Computed properties of RuRhNiAg (Cmm2)

This crystal was modelled from RuRhNiCu (Cmm2; itself made from NiCu3 by substitution) by replacing Cu by Ag.

Method
We optimised the atoms and lattice with plane-wave PBEsol, keeping the symmetry. For comparison we relaxed it with the hybrid HSE06, the machine-learned potential PET-OMat-S and r2SCAN.

Computing times, on virtual CPUs of a shared Intel Xeon server
Method | k-points | One run
PBEsol | 17×17×5 | 2.8 min on 1 CPU
r2SCAN | 17×17×5 | 3.1 min on 1 CPU
HSE06 | 14×14×4 | 5.8 min on 6 CPUs
PET-OMat-S | n/a | 1.2 s on 1 CPU
One run is the wall time to compute the 4-atom cell from scratch, at fixed geometry with those k-points, plus any analysis of its bands, orbitals and charges, which differs between methods.

A machine-learned potential finds that this structure, once disturbed, distorts and gains at least 108 meV per atom. The properties listed below are for a state with no moment on Ni. The Fermi velocity is from interpolated bands, which at times puts it 10 to 20% too low. HSE06 tends to make a metal's bands too wide and its moments too large, so a GGA is often nearer to measurement. The density of states is a broadened average over interpolated bands, and can be 20% or more from the value at the Fermi level itself.

Structure
The crystal is orthorhombic, Cmm2 (No. 35), with a = 2.739 Å, b = 4.465 Å, c = 8.973 Å. Its sites are Ni 2a (0, 0, 0.002); Ag 2a (0, 0, 0.501); Ru 2b (0, 1/2, 0.227); Rh 2b (0, 1/2, 0.770).

Stability
At 0 K, PET-OMat-S finds it unstable, with imaginary vibration at the zone centre (down to 119i cm⁻¹). In PBEsol it is unstable against its elements.

Properties
Formation energy (eV/atom): PBEsol gives 0.391, HSE06 gives 0.457, PET-OMat-S gives 0.365, r2SCAN gives 0.397
Volume per atom (Å³): PBEsol gives 13.72, HSE06 gives 13.89, PET-OMat-S gives 14.35, r2SCAN gives 13.97
Density of states at E_F (states/eV per atom): PBEsol gives 1.41, HSE06 gives 0.74, r2SCAN gives 1.27
Mean Fermi velocity (10⁵ m/s): PBEsol gives 2.7, HSE06 gives 5.0, r2SCAN gives 3.0

It has no band gap in PBEsol, and the states at the Fermi level are mainly Ru d, Ni d and Rh d. It has none in HSE06 either.